Relaxed structures: MgSe2

Films of MgSe2 were cut with (001), (010) or (100) faces. Each has the bulk's composition, and bare surfaces. The in-plane lattice was held at the bulk's, and all atoms relaxed.

MgSe2 (C2/m), relaxed in LDA (SIESTA):
{"group": "C2/m", "cell": {"a": 6.691, "b": 4.417, "c": 5.376, "beta": 114.34}, "sites": [["Mg", "2a", 0, 0, 0], ["Se", "4i", 0.0566, 0.5, 0.7476]]}

The (001) surface of MgSe2 (C2/m), 9.7 Å film, relaxed in PBEsol (our DFT code):
6
Lattice="4.0354 -0.0139 0 -1.6012 3.7042 0 0 0 20.3465" pbc="T T F"
Se -0.744 3.139 6.541
Mg 1.249 1.824 7.501
Se 3.963 0.034 8.953
Se -1.289 3.498 11.394
Mg 1.424 1.708 12.845
Se 3.418 0.393 13.806

The (001) surface of MgSe2 (C2/m), 9.7 Å film, relaxed in r2SCAN (our DFT code):
6
Lattice="4.1711 -0.2539 0 -1.8752 3.7345 0 0 0 20.3465" pbc="T T F"
Se -1.259 3.328 6.453
Mg 0.712 2.028 7.407
Se 4.064 -0.184 8.932
Se -1.512 3.495 11.415
Mg 1.841 1.283 12.939
Se 3.812 -0.017 13.893

The (001) surface of MgSe2 (C2/m), 9.7 Å film, relaxed in MS0 (VASP):
6
Lattice="4.1735 -0.2495 0 -1.8721 3.7384 0 0 0 20.3465" pbc="T T F"
Se -1.268 3.34 6.437
Mg 0.692 2.047 7.411
Se 4.092 -0.195 8.89
Se -1.533 3.515 11.456
Mg 1.867 1.272 12.935
Se 3.826 -0.02 13.909

The (001) surface of MgSe2 (C2/m), 9.7 Å film, relaxed in LDA (SIESTA):
6
Lattice="4.0083 0.0021 0 -1.5757 3.6856 0 0 0 20.3465" pbc="T T F"
Se -0.631 3.062 6.521
Mg 1.366 1.745 7.503
Se 3.94 0.047 8.944
Se -1.27 3.484 11.403
Mg 1.303 1.786 12.844
Se 3.3 0.469 13.825

The (010) surface of MgSe2 (C2/m), 8.9 Å film, relaxed in PBEsol (our DFT code):
12
Lattice="6.6547 0.0206 0 -2.06 4.9277 0 0 0 19.6472" pbc="T T F"
Se -0.212 1.538 6.297
Se 4.807 3.41 6.297
Mg 2.297 2.474 6.83
Mg 0 0 8.479
Se 2.528 0.9 8.886
Se 2.066 4.049 8.886
Se -0.231 1.575 10.761
Se 4.826 3.374 10.761
Mg 2.297 2.474 11.168
Mg 0 0 12.817
Se 2.51 0.936 13.35
Se 2.085 4.013 13.35

The (010) surface of MgSe2 (C2/m), 8.9 Å film, relaxed in r2SCAN (our DFT code):
12
Lattice="6.8978 0.2153 0 -1.9916 5.1141 0 0 0 19.6472" pbc="T T F"
Se -0.056 1.798 6.546
Se 4.962 3.531 6.546
Mg 2.453 2.665 7.152
Mg 0 0 8.521
Se 2.495 0.813 8.958
Se 2.411 4.516 8.958
Se -0.042 1.851 10.689
Se 4.948 3.478 10.689
Mg 2.453 2.665 11.126
Mg 0 0 12.495
Se 2.509 0.867 13.101
Se 2.397 4.463 13.101

The (010) surface of MgSe2 (C2/m), 8.9 Å film, relaxed in MS0 (VASP):
12
Lattice="6.8871 0.2232 0 -1.9825 5.1065 0 0 0 19.6472" pbc="T T F"
Se -0.053 1.792 6.532
Se 4.958 3.538 6.532
Mg 2.452 2.665 7.148
Mg 0 0 8.512
Se 2.495 0.822 8.963
Se 2.41 4.507 8.963
Se -0.042 1.843 10.685
Se 4.947 3.487 10.685
Mg 2.452 2.665 11.135
Mg 0 0 12.499
Se 2.506 0.873 13.115
Se 2.399 4.457 13.115

The (010) surface of MgSe2 (C2/m), 8.9 Å film, relaxed in LDA (SIESTA):
12
Lattice="6.6349 -0.0363 0 -2.096 4.9508 0 0 0 19.6472" pbc="T T F"
Se -0.227 1.513 6.301
Se 4.766 3.402 6.301
Mg 2.269 2.457 6.788
Mg 0 0 8.502
Se 2.517 0.899 8.866
Se 2.022 4.016 8.866
Se -0.247 1.559 10.781
Se 4.786 3.356 10.781
Mg 2.269 2.457 11.145
Mg 0 0 12.859
Se 2.497 0.945 13.346
Se 2.042 3.97 13.346

The (100) surface of MgSe2 (C2/m), 9.2 Å film, relaxed in PBEsol (our DFT code):
9
Lattice="5.3409 0 0 0 4.4209 0 0 0 19.8393" pbc="T T F"
Se 5.241 0 6.384
Mg 1.234 2.21 7.023
Se 2.87 0 7.111
Se 1.222 2.21 9.64
Mg 2.716 0 9.92
Se 4.21 2.21 10.199
Se 2.562 0 12.728
Mg 4.197 2.21 12.816
Se 0.191 0 13.455

The (100) surface of MgSe2 (C2/m), 9.2 Å film, relaxed in r2SCAN (our DFT code):
9
Lattice="5.4847 0 0 0 4.1696 0 0 0 19.8393" pbc="T T F"
Se 5.158 0 6.194
Mg 1.115 2.085 6.912
Se 2.891 0 7.055
Se 1.171 2.085 9.54
Mg 2.789 0 9.92
Se 4.407 2.085 10.299
Se 2.687 0 12.784
Mg 4.464 2.085 12.928
Se 0.42 0 13.645

The (100) surface of MgSe2 (C2/m), 9.2 Å film, relaxed in MS0 (VASP):
9
Lattice="5.4742 0 0 0 4.1797 0 0 0 19.8393" pbc="T T F"
Se 5.14 0 6.186
Mg 1.104 2.09 6.905
Se 2.88 0 7.054
Se 1.167 2.09 9.53
Mg 2.784 0 9.92
Se 4.4 2.09 10.309
Se 2.688 0 12.785
Mg 4.464 2.09 12.935
Se 0.427 0 13.654

The (100) surface of MgSe2 (C2/m), 9.2 Å film, relaxed in LDA (SIESTA):
9
Lattice="5.3764 0 0 0 4.4178 0 0 0 19.8393" pbc="T T F"
Se 5.303 0 6.392
Mg 1.257 2.209 7.029
Se 2.9 0 7.148
Se 1.241 2.209 9.637
Mg 2.734 0 9.92
Se 4.226 2.209 10.202
Se 2.568 0 12.691
Mg 4.211 2.209 12.81
Se 0.165 0 13.448
